Relaxed structures: ZnS

The amount of N in ZnS was varied, by putting it in place of one S atom (site 4 of 4) in cells of 48 and 16 atoms. In each cell the atoms and the lattice relaxed.

N substituting for S (site 4 of 4) in ZnS (P63mc), 4.17% N, spin-polarized, relaxed in PBEsol (VASP):
{"group": "P31m", "cell": {"a": 6.516, "c": 24.617}, "sites": [["N", "1a", 0, 0, 0.3439], ["S", "1a", 0, 0, 0.7167], ["S", "1a", 0, 0, 0.97], ["S", "2b", "1/3", "2/3", 0.3461], ["S", "2b", "1/3", "2/3", 0.7171], ["S", "2b", "1/3", "2/3", 0.9697], ["S", "3c", 0, 0.3341, 0.5909], ["S", "3c", 0, 0.3349, 0.0961], ["S", "3c", 0, 0.6669, 0.8436], ["S", "3c", 0, 0.6692, 0.4647], ["S", "3c", 0, 0.6731, 0.2224], ["Zn", "1a", 0, 0, 0.2647], ["Zn", "1a", 0, 0, 0.6222], ["Zn", "1a", 0, 0, 0.876], ["Zn", "2b", "1/3", "2/3", 0.2528], ["Zn", "2b", "1/3", "2/3", 0.6229], ["Zn", "2b", "1/3", "2/3", 0.8757], ["Zn", "3c", 0, 0.3337, 0.0022], ["Zn", "3c", 0, 0.3344, 0.4962], ["Zn", "3c", 0, 0.667, 0.7492], ["Zn", "3c", 0, 0.6691, 0.1288], ["Zn", "3c", 0, 0.7135, 0.3689]]}

N substituting for S (site 4 of 4) in ZnS (P63mc), 12.5% N, spin-polarized, relaxed in PBEsol (VASP):
16
Lattice="3.7056 0 0 -1.8528 3.2832 -0.0787 0 -0.599 24.4762" pbc="T T T"
Zn -0.012 0.185 0.111
S -0.012 0.236 2.422
Zn -0.012 2.424 3.18
S -0.012 2.467 5.481
Zn 1.841 1.364 6.372
N 1.841 1.37 8.313
Zn -0.012 1.358 8.911
S -0.012 1.412 11.278
Zn 1.841 2.54 12.029
S 1.841 2.616 14.354
Zn 1.841 0.468 15.199
S 1.841 0.524 17.518
Zn -0.012 1.659 18.293
S -0.012 1.732 20.613
Zn 1.841 0.636 21.442
S 1.841 0.683 23.756
